Relaxed structures from a DFT study of As on Ga's site in GaN (P63mc)

They can include metastable forms and reference structures, such as a clean host or a free molecule. Learned potentials proposed many of the starting structures, and made any amorphous part.

A periodic cell (AsGa35N36, charge +2), relaxed in r2SCAN:
72
Lattice="9.5516 0 0 4.7758 8.2719 0 0 0 10.3689" pbc="T T T"
As 9.558 1.842 0.001
Ga 3.22 1.869 0.016
Ga 6.349 1.87 0.015
Ga 4.782 4.597 0.003
Ga 7.929 4.611 0.016
Ga 11.189 4.611 0.015
Ga 6.367 7.315 0.016
Ga 12.754 7.315 0.015
Ga 9.562 7.359 0.017
N 9.557 1.838 1.837
N 3.186 1.839 1.95
N 6.372 1.84 1.95
N 11.148 4.593 1.95
N 12.742 7.349 1.95
N 4.777 4.593 1.95
N 7.958 4.592 1.95
N 6.368 7.348 1.95
N 9.554 7.351 1.96
Ga 1.631 0.895 2.594
Ga 4.779 0.914 2.603
Ga 7.928 0.897 2.593
Ga 3.191 3.678 2.606
Ga 6.363 3.679 2.606
Ga 9.554 3.716 2.593
Ga 4.779 6.423 2.607
Ga 7.966 6.434 2.604
Ga 11.143 6.434 2.604
N 1.593 0.925 4.53
N 7.974 0.926 4.529
N 9.558 3.671 4.529
N 4.784 0.925 4.551
N 3.189 3.677 4.552
N 6.377 3.679 4.551
N 4.784 6.438 4.552
N 7.966 6.436 4.551
N 11.154 6.435 4.551
Ga 3.192 1.842 5.184
Ga 6.375 1.843 5.184
Ga 9.559 1.841 5.172
Ga 4.783 4.597 5.184
Ga 7.965 4.598 5.184
Ga 11.152 4.598 5.184
Ga 6.374 7.353 5.185
Ga 9.56 7.356 5.183
Ga 12.745 7.354 5.183
N 3.181 1.832 7.149
N 6.376 1.833 7.149
N 9.555 1.836 7.13
N 4.777 4.592 7.136
N 7.967 4.591 7.149
N 11.14 4.591 7.148
N 6.371 7.356 7.15
N 9.555 7.352 7.135
N 12.739 7.356 7.148
Ga 1.59 0.92 7.731
Ga 7.968 0.92 7.731
Ga 9.554 3.669 7.73
Ga 4.779 0.912 7.763
Ga 3.19 3.676 7.763
Ga 6.365 3.677 7.763
Ga 4.779 6.425 7.763
Ga 7.969 6.436 7.761
Ga 11.141 6.436 7.761
N 4.785 0.919 9.724
N 3.19 3.679 9.719
N 6.377 3.681 9.719
N 4.786 6.436 9.72
N 7.974 6.441 9.724
N 11.148 6.441 9.723
N 1.506 0.976 9.764
N 8.061 0.974 9.761
N 9.56 3.573 9.763

A periodic cell (AsGa35N36), relaxed in r2SCAN:
72
Lattice="9.5516 0 0 4.7758 8.2719 0 0 0 10.3689" pbc="T T T"
Ga 4.785 4.599 0.02
Ga 7.962 4.592 0.001
Ga 6.37 7.353 0
Ga 9.56 7.356 0.018
N 3.175 1.83 1.94
N 6.381 1.83 1.939
N 7.975 4.589 1.948
N 11.135 4.59 1.943
N 6.371 7.367 1.947
N 12.737 7.366 1.941
N 4.779 4.595 1.966
N 9.555 7.351 1.96
Ga 4.779 0.922 2.589
Ga 3.178 3.671 2.594
Ga 6.38 3.67 2.595
Ga 4.778 6.445 2.595
Ga 7.959 6.431 2.592
Ga 11.15 6.431 2.591
Ga 1.628 0.901 2.689
Ga 7.93 0.901 2.685
N 9.554 1.839 2.733
Ga 9.555 3.716 2.691
N 4.782 0.924 4.536
N 3.191 3.68 4.546
N 6.377 3.678 4.547
N 4.783 6.439 4.546
N 7.963 6.435 4.54
N 11.153 6.436 4.539
N 1.693 0.87 4.64
N 7.875 0.87 4.636
N 9.561 3.788 4.641
Ga 9.559 1.842 4.944
Ga 3.219 1.846 5.206
Ga 6.348 1.844 5.206
Ga 4.784 4.599 5.178
Ga 7.952 4.619 5.208
Ga 11.168 4.621 5.208
Ga 6.385 7.332 5.207
Ga 12.732 7.332 5.206
Ga 9.558 7.356 5.17
N 9.553 1.833 7.017
N 4.779 4.593 7.138
N 9.554 7.351 7.133
N 3.205 1.85 7.155
N 6.351 1.849 7.155
N 7.945 4.602 7.157
N 11.165 4.602 7.158
N 6.37 7.327 7.155
N 12.74 7.327 7.155
Ga 1.576 0.928 7.656
Ga 7.979 0.927 7.659
Ga 9.555 3.648 7.661
Ga 4.778 0.912 7.782
Ga 3.195 3.679 7.785
Ga 6.363 3.679 7.785
Ga 4.779 6.423 7.785
Ga 7.968 6.434 7.783
Ga 11.141 6.434 7.782
N 1.571 0.94 9.632
N 7.996 0.938 9.634
N 9.561 3.634 9.64
N 4.784 0.914 9.735
N 3.196 3.682 9.738
N 6.373 3.681 9.738
N 4.784 6.433 9.738
N 7.973 6.437 9.738
N 11.144 6.438 9.735
Ga 3.191 1.847 10.363
Ga 6.377 1.846 10.363
As 9.563 1.833 10.367
Ga 11.156 4.593 10.366
Ga 12.747 7.354 10.364

A periodic cell (AsGa35N36, charge +1, atomic moments summing to 0.8 μB), relaxed in r2SCAN:
72
Lattice="9.5516 0 0 4.7758 8.2719 0 0 0 10.3689" pbc="T T T"
Ga 3.225 1.862 0.014
Ga 6.339 1.853 0.008
Ga 4.787 4.601 0.002
Ga 7.942 4.61 0.011
Ga 11.185 4.613 0.014
Ga 6.375 7.326 0.012
Ga 12.735 7.318 0.008
Ga 9.558 7.355 0.005
N 9.567 1.844 1.947
N 3.192 1.841 1.955
N 6.373 1.84 1.951
N 4.782 4.596 1.951
N 7.965 4.595 1.952
N 11.153 4.596 1.954
N 6.373 7.353 1.952
N 9.557 7.352 1.953
N 12.742 7.352 1.951
Ga 1.631 0.902 2.609
Ga 4.783 0.914 2.599
Ga 7.938 0.904 2.603
Ga 3.195 3.679 2.602
Ga 6.37 3.679 2.6
Ga 9.559 3.715 2.61
Ga 4.781 6.43 2.599
Ga 7.968 6.435 2.599
Ga 11.146 6.437 2.599
N 1.599 0.922 4.548
N 4.782 0.921 4.545
N 7.968 0.923 4.542
N 3.193 3.68 4.548
N 6.375 3.68 4.546
N 9.559 3.68 4.549
N 4.784 6.436 4.545
N 7.967 6.436 4.547
N 11.15 6.436 4.545
Ga 3.196 1.844 5.183
Ga 6.37 1.844 5.179
Ga 9.558 1.841 5.175
Ga 4.784 4.599 5.186
Ga 7.962 4.601 5.185
Ga 11.156 4.601 5.184
Ga 6.374 7.351 5.184
Ga 9.558 7.356 5.185
Ga 12.743 7.35 5.179
N 3.186 1.839 7.139
N 6.365 1.84 7.133
N 9.55 1.834 7.135
N 4.78 4.595 7.139
N 7.963 4.594 7.142
N 11.148 4.593 7.139
N 12.739 7.345 7.132
N 6.37 7.352 7.141
N 9.554 7.351 7.136
Ga 1.598 0.918 7.735
Ga 7.949 0.911 7.728
Ga 9.556 3.677 7.735
Ga 4.777 0.914 7.768
Ga 3.191 3.678 7.77
Ga 6.368 3.676 7.77
Ga 4.778 6.43 7.77
Ga 7.965 6.434 7.769
Ga 11.143 6.433 7.768
N 1.601 0.937 9.732
N 4.777 0.914 9.723
N 7.933 0.903 9.711
N 3.196 3.682 9.726
N 6.377 3.678 9.726
N 9.571 3.665 9.732
N 4.783 6.439 9.727
N 7.968 6.435 9.726
N 11.142 6.431 9.724
As 9.548 1.829 10.361

A periodic cell (AsGa35N36), relaxed in r2SCAN:
72
Lattice="9.5516 0 0 4.7758 8.2719 0 0 0 10.3689" pbc="T T T"
As 9.533 1.698 0.029
Ga 7.949 4.571 0.003
Ga 11.144 4.571 0.006
N 3.186 1.857 1.942
N 6.37 1.856 1.925
N 4.773 4.618 1.934
N 7.962 4.613 1.948
N 11.144 4.619 1.95
N 6.367 7.386 1.934
N 9.547 7.365 1.934
N 12.733 7.389 1.92
N 9.581 1.917 2.165
Ga 1.616 0.937 2.63
Ga 4.778 0.93 2.569
Ga 7.958 0.947 2.601
Ga 3.183 3.697 2.583
Ga 6.364 3.695 2.574
Ga 4.771 6.461 2.565
Ga 7.953 6.453 2.579
Ga 11.146 6.46 2.573
Ga 9.556 3.749 2.655
N 4.772 0.927 4.514
N 7.946 0.928 4.547
N 3.182 3.696 4.532
N 6.367 3.7 4.523
N 4.777 6.45 4.516
N 7.957 6.444 4.532
N 11.139 6.443 4.524
N 1.608 0.923 4.571
N 9.549 3.719 4.595
Ga 6.35 1.861 5.146
Ga 9.55 1.854 5.149
Ga 3.198 1.858 5.167
Ga 4.775 4.614 5.166
Ga 7.95 4.615 5.195
Ga 11.149 4.616 5.195
Ga 6.368 7.355 5.174
Ga 9.55 7.365 5.166
Ga 12.731 7.354 5.151
N 9.53 1.812 7.112
N 3.186 1.855 7.107
N 6.323 1.862 7.078
N 4.765 4.605 7.12
N 7.951 4.588 7.149
N 11.128 4.584 7.146
N 6.362 7.338 7.122
N 12.718 7.322 7.09
N 9.539 7.353 7.12
Ga 1.602 0.917 7.705
Ga 7.894 0.9 7.677
Ga 9.539 3.64 7.75
Ga 4.763 0.921 7.759
Ga 3.181 3.681 7.764
Ga 6.348 3.676 7.761
Ga 4.76 6.441 7.757
Ga 7.954 6.43 7.77
Ga 11.127 6.429 7.766
N 7.727 0.836 9.566
N 1.701 0.914 9.646
N 4.743 0.907 9.706
N 9.555 3.578 9.741
N 3.19 3.69 9.718
N 6.353 3.681 9.716
N 7.96 6.403 9.723
N 11.106 6.386 9.715
N 4.764 6.463 9.712
Ga 6.313 1.838 10.336
Ga 12.687 7.348 10.327
Ga 6.378 7.355 10.348
Ga 3.213 1.861 10.359
Ga 4.774 4.622 10.352
Ga 9.543 7.35 10.351

A periodic cell (AsGa35N36), relaxed in r2SCAN:
72
Lattice="9.5516 0 0 4.7758 8.2719 0 0 0 10.3689" pbc="T T T"
Ga 3.213 1.85 0.009
As 9.52 1.773 0.032
Ga 11.185 4.562 0.009
N 6.411 1.827 1.914
N 4.811 4.59 1.929
N 8 4.585 1.942
N 9.58 7.341 1.928
N 6.401 7.356 1.942
N 12.771 7.356 1.915
N 3.229 1.836 1.954
N 11.187 4.594 1.954
N 9.657 1.877 2.067
Ga 1.671 0.905 2.633
Ga 4.82 0.904 2.568
Ga 8.003 0.918 2.573
Ga 3.223 3.673 2.59
Ga 6.401 3.666 2.566
Ga 9.599 3.717 2.635
Ga 4.806 6.428 2.567
Ga 7.99 6.426 2.58
Ga 11.176 6.436 2.569
N 4.798 0.906 4.514
N 7.986 0.909 4.521
N 3.216 3.671 4.539
N 6.399 3.678 4.514
N 4.813 6.424 4.514
N 7.985 6.425 4.534
N 11.165 6.421 4.516
N 1.631 0.906 4.572
N 9.578 3.682 4.574
Ga 6.382 1.838 5.133
Ga 12.763 7.328 5.136
Ga 3.223 1.835 5.184
Ga 9.576 1.829 5.169
Ga 4.809 4.591 5.168
Ga 7.979 4.592 5.185
Ga 11.179 4.594 5.186
Ga 6.395 7.339 5.184
Ga 9.579 7.346 5.166
N 3.191 1.825 7.13
N 6.341 1.841 7.06
N 9.536 1.798 7.129
N 4.796 4.58 7.121
N 7.977 4.574 7.14
N 11.157 4.564 7.133
N 6.383 7.336 7.139
N 9.565 7.332 7.118
N 12.748 7.286 7.063
Ga 1.597 0.91 7.746
Ga 7.898 0.856 7.676
Ga 9.568 3.638 7.75
Ga 4.789 0.899 7.763
Ga 6.38 3.648 7.755
Ga 3.206 3.662 7.765
Ga 4.783 6.418 7.756
Ga 7.977 6.415 7.767
Ga 11.156 6.411 7.765
N 7.605 0.695 9.508
N 1.628 0.942 9.729
N 4.715 0.889 9.707
N 6.387 3.646 9.71
N 9.602 3.632 9.734
N 3.218 3.669 9.718
N 11.112 6.348 9.711
N 4.782 6.432 9.711
N 7.961 6.404 9.72
Ga 6.323 1.791 10.319
Ga 4.808 4.592 10.346
Ga 9.563 7.331 10.34
Ga 12.693 7.303 10.319
Ga 7.97 4.568 10.362
Ga 6.378 7.336 10.361

A periodic cell (AsGa69N70, charge +2), relaxed in r2SCAN:
140
Lattice="9.5516 5.5146 -5.1844 3.1839 11.0292 5.1844 11.1435 -2.7573 5.1844" pbc="T T T"
N 9.553 7.354 -3.356
N 7.961 4.595 -3.235
N 11.142 4.595 -3.238
Ga 6.358 3.668 -2.591
Ga 9.552 3.666 -2.583
Ga 7.92 6.411 -2.593
Ga 11.187 6.411 -2.597
N 7.967 6.437 -0.665
N 11.134 6.438 -0.668
N 9.552 9.179 -0.669
N 1.497 0.974 -0.611
N 6.368 3.676 -0.644
N 9.554 3.673 -0.641
N 12.743 3.676 -0.643
N 15.943 3.676 -0.64
N 14.325 6.432 -0.642
N 12.739 9.192 -0.639
N 11.143 11.946 -0.642
Ga 6.363 1.839 -0.004
Ga 9.545 1.834 -0.009
Ga 12.737 1.838 -0.01
Ga 3.22 1.87 0.014
Ga 4.79 4.603 0.002
Ga 7.962 4.592 -0.006
Ga 11.146 4.594 -0.01
Ga 14.329 4.598 0
Ga 17.479 4.629 0.016
Ga 6.366 7.356 -0.006
Ga 9.551 7.352 0
Ga 12.733 7.355 -0.002
Ga 15.905 7.362 0.001
Ga 7.961 10.112 -0.01
Ga 11.144 10.107 -0.003
Ga 14.334 10.113 0.004
Ga 12.736 12.85 0.001
N 3.185 1.843 1.947
N 6.367 1.838 1.948
N 1.596 4.596 1.947
N 7.961 4.596 1.944
N 11.143 4.599 1.941
N 17.512 4.598 1.949
N 12.731 7.35 1.946
N 6.369 7.354 1.944
N 9.551 7.353 1.942
N 19.101 7.353 1.947
N 7.962 10.108 1.941
N 11.138 10.108 1.946
N 17.514 10.11 1.949
N 15.92 12.87 1.949
N 4.78 -0.918 1.953
N 9.554 1.835 1.959
N 12.731 1.834 1.959
N 15.918 1.838 1.952
N 4.776 4.596 1.951
N 14.325 4.592 1.951
N 15.919 7.349 1.952
N 14.327 10.11 1.957
N 9.547 12.868 1.951
N 12.732 12.87 1.952
Ga 11.143 0.914 2.53
Ga 4.787 0.916 2.596
Ga 7.954 0.923 2.582
Ga 14.33 0.921 2.583
Ga 3.195 3.683 2.605
Ga 6.37 3.679 2.589
Ga 9.554 3.683 2.58
Ga 12.729 3.681 2.582
Ga 15.907 3.673 2.594
Ga 4.779 6.435 2.589
Ga 7.961 6.434 2.585
Ga 11.141 6.435 2.59
Ga 14.322 6.434 2.588
Ga 17.502 6.44 2.601
Ga 20.697 6.484 2.587
Ga 6.374 9.19 2.58
Ga 9.551 9.189 2.589
Ga 12.731 9.189 2.584
Ga 15.92 9.191 2.586
Ga 19.103 9.206 2.592
Ga 7.96 11.941 2.582
Ga 11.14 11.944 2.588
Ga 14.328 11.95 2.586
Ga 17.512 11.949 2.586
Ga 15.932 14.699 2.592
N 7.957 0.92 4.539
N 14.331 0.92 4.539
N 6.371 3.676 4.541
N 9.565 3.659 4.538
N 12.723 3.658 4.538
N 15.92 3.676 4.541
N 4.778 6.436 4.541
N 7.962 6.434 4.538
N 11.143 6.428 4.544
N 14.322 6.426 4.545
N 17.51 6.436 4.544
N 3.184 9.187 4.539
N 6.36 9.209 4.538
N 9.548 9.191 4.544
N 12.731 9.188 4.543
N 15.921 9.188 4.544
N 19.108 9.196 4.542
N 7.937 11.945 4.538
N 11.135 11.946 4.544
N 14.327 11.95 4.543
N 17.516 11.95 4.545
N 20.707 11.967 4.544
N 9.647 -1.784 4.575
N 11.145 0.81 4.573
Ga 14.325 10.108 5.15
As 11.143 -0.918 5.175
Ga 9.505 1.854 5.197
Ga 12.782 1.854 5.198
Ga 7.96 4.598 5.181
Ga 11.143 4.599 5.187
Ga 14.326 4.591 5.18
Ga 12.732 7.35 5.176
Ga 15.913 7.349 5.176
Ga 6.37 7.351 5.181
Ga 9.551 7.352 5.182
Ga 4.766 10.062 5.196
Ga 7.963 10.108 5.187
Ga 11.139 10.108 5.176
Ga 17.512 10.111 5.175
Ga 20.699 10.11 5.184
Ga 22.299 12.822 5.201
Ga 19.102 12.867 5.187
N 11.146 4.599 7.138
N 14.327 4.596 7.132
N 9.552 7.354 7.135
N 12.736 7.359 7.146
N 15.917 7.358 7.144
N 11.149 10.109 7.145
N 14.327 10.11 7.122
N 17.505 10.109 7.143
Ga 12.74 9.194 7.718
Ga 15.914 9.194 7.715
Ga 12.738 3.689 7.78
Ga 11.138 6.437 7.773
Ga 14.327 6.428 7.767
Ga 9.552 9.186 7.773

A periodic cell (AsGa69N70), relaxed in r2SCAN:
140
Lattice="9.5516 5.5146 -5.1844 3.1839 11.0292 5.1844 11.1435 -2.7573 5.1844" pbc="T T T"
N 7.958 4.613 -3.255
N 11.142 4.615 -3.25
Ga 6.37 3.68 -2.608
Ga 9.551 3.697 -2.6
Ga 7.929 6.416 -2.499
Ga 11.172 6.418 -2.5
N 9.55 7.352 -2.45
N 1.546 0.95 -0.738
N 6.355 3.658 -0.655
N 12.752 3.664 -0.664
N 15.943 3.677 -0.666
N 14.356 6.432 -0.656
N 11.158 11.972 -0.656
N 9.552 3.683 -0.649
N 11.246 6.377 -0.551
N 12.735 9.19 -0.642
N 9.554 9.308 -0.551
N 7.858 6.375 -0.549
Ga 9.552 7.353 -0.218
Ga 3.176 1.85 -0.009
Ga 6.35 1.831 -0.015
Ga 9.543 1.842 -0.033
Ga 12.748 1.837 -0.035
Ga 4.776 4.596 -0.014
Ga 7.943 4.565 0.027
Ga 11.163 4.567 0.021
Ga 14.337 4.595 -0.024
Ga 17.52 4.6 -0.018
Ga 15.936 7.348 -0.014
Ga 6.332 7.353 0.027
Ga 12.773 7.351 0.023
Ga 7.945 10.141 0.021
Ga 11.161 10.143 0.024
Ga 14.327 10.11 -0.009
Ga 12.74 12.883 -0.013
N 4.777 -0.919 1.929
N 3.169 1.831 1.936
N 6.361 1.835 1.937
N 9.544 1.833 1.92
N 12.744 1.838 1.919
N 15.922 1.84 1.932
N 1.578 4.586 1.937
N 4.765 4.59 1.941
N 14.331 4.591 1.931
N 17.526 4.586 1.93
N 15.936 7.344 1.938
N 19.119 7.343 1.934
N 9.55 7.352 1.866
N 14.335 10.115 1.943
N 17.516 10.111 1.925
N 9.549 12.873 1.931
N 12.736 12.887 1.939
N 15.922 12.872 1.925
N 7.955 4.573 1.971
N 11.145 4.572 1.965
N 6.346 7.361 1.972
N 12.756 7.359 1.966
N 7.94 10.123 1.965
N 11.159 10.125 1.966
Ga 11.144 0.916 2.494
Ga 7.975 6.443 2.537
Ga 11.126 6.442 2.532
Ga 9.55 9.172 2.532
Ga 4.772 0.917 2.577
Ga 7.956 0.915 2.56
Ga 14.33 0.921 2.567
Ga 3.171 3.669 2.591
Ga 6.357 3.671 2.588
Ga 9.551 3.664 2.585
Ga 12.741 3.671 2.578
Ga 15.923 3.677 2.576
Ga 4.765 6.428 2.588
Ga 14.339 6.428 2.577
Ga 17.529 6.423 2.584
Ga 6.356 9.198 2.586
Ga 12.743 9.195 2.582
Ga 15.93 9.187 2.565
Ga 19.106 9.19 2.568
Ga 7.958 11.956 2.578
Ga 11.144 11.962 2.578
Ga 14.329 11.96 2.565
Ga 17.514 11.95 2.559
Ga 15.92 14.709 2.568
Ga 20.695 6.466 2.684
N 9.598 -1.813 4.438
N 11.149 0.861 4.449
N 7.976 0.911 4.519
N 14.323 0.916 4.523
N 6.367 3.671 4.539
N 9.557 3.652 4.537
N 12.722 3.652 4.531
N 15.897 3.673 4.529
N 4.772 6.434 4.539
N 7.959 6.433 4.509
N 11.137 6.427 4.504
N 14.327 6.419 4.526
N 17.518 6.429 4.535
N 3.186 9.207 4.519
N 6.35 9.207 4.537
N 9.543 9.187 4.504
N 12.733 9.188 4.53
N 15.928 9.186 4.517
N 19.102 9.211 4.52
N 7.932 11.947 4.531
N 11.131 11.954 4.526
N 14.328 11.956 4.517
N 17.521 11.953 4.512
N 20.708 11.967 4.518
Ga 12.729 7.34 5.137
Ga 9.549 7.351 5.144
Ga 11.13 10.11 5.137
Ga 14.331 10.111 5.122
Ga 17.517 10.121 5.149
As 11.141 -0.924 5.205
Ga 9.554 1.823 5.174
Ga 12.742 1.825 5.176
Ga 7.961 4.597 5.156
Ga 11.138 4.597 5.156
Ga 14.312 4.583 5.169
Ga 15.919 7.343 5.151
Ga 6.37 7.353 5.156
Ga 4.764 10.119 5.174
Ga 7.959 10.104 5.157
Ga 20.7 10.118 5.161
Ga 19.109 12.87 5.162
Ga 22.296 12.872 5.167
N 11.144 4.597 7.113
N 14.321 4.592 7.122
N 12.733 7.344 7.093
N 15.912 7.349 7.104
N 9.553 7.354 7.104
N 11.135 10.113 7.093
N 14.328 10.111 7.066
N 17.515 10.119 7.103
Ga 11.142 6.436 7.744
Ga 14.322 6.433 7.745
Ga 9.553 9.189 7.744
Ga 12.734 9.191 7.666
Ga 15.917 9.194 7.677
Ga 12.731 3.675 7.761

A periodic cell (AsGa35N36, charge +2), relaxed in HSE06:
72
Lattice="9.5516 0 0 4.7758 8.2719 0 0 0 10.3689" pbc="T T T"
Ga 3.223 1.873 0.019
Ga 6.343 1.874 0.019
Ga 4.782 4.597 0.006
Ga 7.922 4.612 0.019
Ga 11.194 4.609 0.019
Ga 6.363 7.31 0.018
Ga 12.757 7.312 0.019
Ga 9.561 7.356 0.016
N 9.554 1.838 1.824
N 7.958 4.594 1.949
N 6.368 7.347 1.949
N 3.188 1.839 1.95
N 6.37 1.84 1.95
N 4.778 4.593 1.954
N 11.149 4.593 1.951
N 12.741 7.349 1.951
N 9.555 7.351 1.959
Ga 1.637 0.893 2.591
Ga 4.779 0.913 2.607
Ga 7.92 0.893 2.594
Ga 3.193 3.678 2.61
Ga 6.364 3.679 2.61
Ga 9.554 3.724 2.592
Ga 4.779 6.424 2.609
Ga 7.968 6.436 2.606
Ga 11.142 6.435 2.607
N 1.593 0.924 4.524
N 7.973 0.925 4.527
N 9.559 3.673 4.525
N 4.784 0.923 4.552
N 3.191 3.678 4.554
N 6.376 3.679 4.554
N 4.784 6.436 4.553
N 7.967 6.436 4.551
N 11.153 6.436 4.552
Ga 3.192 1.842 5.18
Ga 6.373 1.843 5.181
Ga 9.559 1.841 5.158
Ga 4.783 4.598 5.187
Ga 7.964 4.599 5.18
Ga 11.154 4.599 5.181
Ga 6.374 7.352 5.179
Ga 9.559 7.356 5.185
Ga 12.745 7.352 5.181
N 3.181 1.833 7.148
N 6.377 1.834 7.149
N 9.555 1.837 7.119
N 4.778 4.593 7.14
N 7.968 4.592 7.147
N 11.14 4.591 7.149
N 6.371 7.357 7.146
N 9.555 7.351 7.14
N 12.739 7.358 7.149
Ga 1.588 0.921 7.718
Ga 7.971 0.922 7.721
Ga 9.554 3.667 7.719
Ga 4.779 0.912 7.765
Ga 3.19 3.677 7.766
Ga 6.367 3.678 7.766
Ga 4.779 6.427 7.766
Ga 7.968 6.436 7.763
Ga 11.142 6.436 7.766
N 4.784 0.919 9.729
N 3.191 3.679 9.724
N 6.375 3.68 9.725
N 4.784 6.434 9.724
N 7.97 6.439 9.729
N 11.151 6.438 9.73
N 1.503 0.977 9.761
N 8.066 0.979 9.765
N 9.558 3.564 9.764
As 9.562 1.839 10.363

A periodic cell (AsGa35N36), relaxed in HSE06:
72
Lattice="9.5516 0 0 4.7758 8.2719 0 0 0 10.3689" pbc="T T T"
As 9.562 1.837 0.005
Ga 4.784 4.598 0.018
Ga 9.56 7.355 0.018
N 3.175 1.83 1.939
N 6.381 1.831 1.939
N 7.973 4.589 1.945
N 11.136 4.588 1.941
N 6.371 7.365 1.944
N 12.739 7.365 1.94
N 4.779 4.594 1.963
N 9.555 7.351 1.961
Ga 4.779 0.922 2.59
Ga 3.179 3.671 2.593
Ga 6.379 3.671 2.595
Ga 4.779 6.443 2.594
Ga 7.959 6.431 2.592
Ga 11.15 6.431 2.591
Ga 1.624 0.902 2.687
Ga 7.934 0.902 2.685
N 9.553 1.838 2.741
Ga 9.555 3.711 2.688
N 4.782 0.923 4.539
N 3.192 3.679 4.545
N 6.376 3.677 4.547
N 4.782 6.438 4.546
N 7.964 6.435 4.54
N 11.153 6.435 4.539
N 1.696 0.869 4.639
N 7.871 0.867 4.637
N 9.561 3.79 4.64
Ga 9.558 1.841 4.935
Ga 3.22 1.845 5.208
Ga 6.346 1.843 5.208
Ga 4.784 4.598 5.178
Ga 7.951 4.619 5.208
Ga 11.168 4.621 5.209
Ga 6.385 7.331 5.206
Ga 12.731 7.33 5.208
Ga 9.558 7.355 5.173
N 9.553 1.835 7.02
N 4.779 4.594 7.14
N 9.554 7.351 7.138
N 3.205 1.849 7.157
N 6.351 1.848 7.157
N 7.945 4.603 7.157
N 11.165 4.603 7.158
N 6.37 7.329 7.154
N 12.739 7.329 7.156
Ga 1.574 0.929 7.654
Ga 7.982 0.929 7.657
Ga 9.555 3.649 7.657
Ga 4.778 0.913 7.785
Ga 3.194 3.68 7.783
Ga 6.365 3.679 7.782
Ga 4.779 6.425 7.782
Ga 7.966 6.434 7.784
Ga 11.143 6.434 7.784
N 1.549 0.953 9.631
N 8.018 0.951 9.633
N 9.561 3.614 9.636
N 4.784 0.917 9.741
N 3.194 3.68 9.739
N 6.375 3.68 9.739
N 4.785 6.435 9.739
N 7.97 6.437 9.742
N 11.149 6.438 9.741
Ga 3.185 1.846 10.362
Ga 6.383 1.845 10.362
Ga 7.968 4.588 10.366
Ga 11.152 4.589 10.364
Ga 6.368 7.36 10.365
Ga 12.751 7.361 10.363

A periodic cell (AsGa35N36, charge +1, net moment 1 μB), relaxed in HSE06:
72
Lattice="9.5516 0 0 4.7758 8.2719 0 0 0 10.3689" pbc="T T T"
Ga 6.337 1.849 0.006
Ga 3.22 1.86 0.013
Ga 4.788 4.602 0
Ga 7.944 4.608 0.012
Ga 11.181 4.61 0.014
Ga 6.374 7.329 0.011
Ga 12.731 7.32 0.005
Ga 9.557 7.354 0.004
N 9.569 1.847 1.946
N 3.192 1.841 1.955
N 6.374 1.839 1.951
N 4.783 4.597 1.95
N 7.966 4.595 1.954
N 11.153 4.596 1.955
N 6.373 7.355 1.953
N 9.556 7.353 1.954
N 12.742 7.354 1.95
Ga 1.63 0.905 2.609
Ga 4.783 0.916 2.598
Ga 7.942 0.906 2.601
Ga 3.195 3.68 2.602
Ga 6.37 3.679 2.599
Ga 9.56 3.713 2.611
Ga 4.781 6.431 2.598
Ga 7.968 6.436 2.599
Ga 11.147 6.438 2.598
N 1.603 0.922 4.548
N 4.785 0.921 4.545
N 7.969 0.922 4.541
N 3.196 3.682 4.548
N 6.378 3.683 4.546
N 4.787 6.436 4.545
N 7.969 6.437 4.547
N 11.152 6.437 4.545
N 9.561 3.682 4.55
Ga 3.199 1.846 5.183
Ga 6.371 1.846 5.177
Ga 9.56 1.841 5.171
Ga 4.786 4.6 5.186
Ga 7.964 4.602 5.186
Ga 11.159 4.602 5.184
Ga 12.746 7.349 5.176
Ga 6.376 7.351 5.184
Ga 9.56 7.356 5.185
N 3.186 1.84 7.138
N 6.362 1.84 7.13
N 9.549 1.833 7.135
N 4.78 4.595 7.14
N 7.963 4.593 7.144
N 11.148 4.592 7.14
N 12.737 7.343 7.13
N 6.371 7.351 7.142
N 9.553 7.35 7.138
Ga 1.599 0.918 7.734
Ga 7.945 0.908 7.725
Ga 9.556 3.676 7.737
Ga 4.777 0.914 7.771
Ga 3.191 3.677 7.772
Ga 6.368 3.675 7.771
Ga 4.777 6.431 7.771
Ga 7.965 6.434 7.773
Ga 11.142 6.433 7.771
N 1.602 0.938 9.731
N 4.772 0.915 9.726
N 7.919 0.897 9.704
N 3.196 3.682 9.73
N 6.378 3.676 9.729
N 9.57 3.662 9.735
N 4.782 6.441 9.729
N 7.965 6.433 9.731
N 11.141 6.427 9.727
As 9.545 1.826 10.358
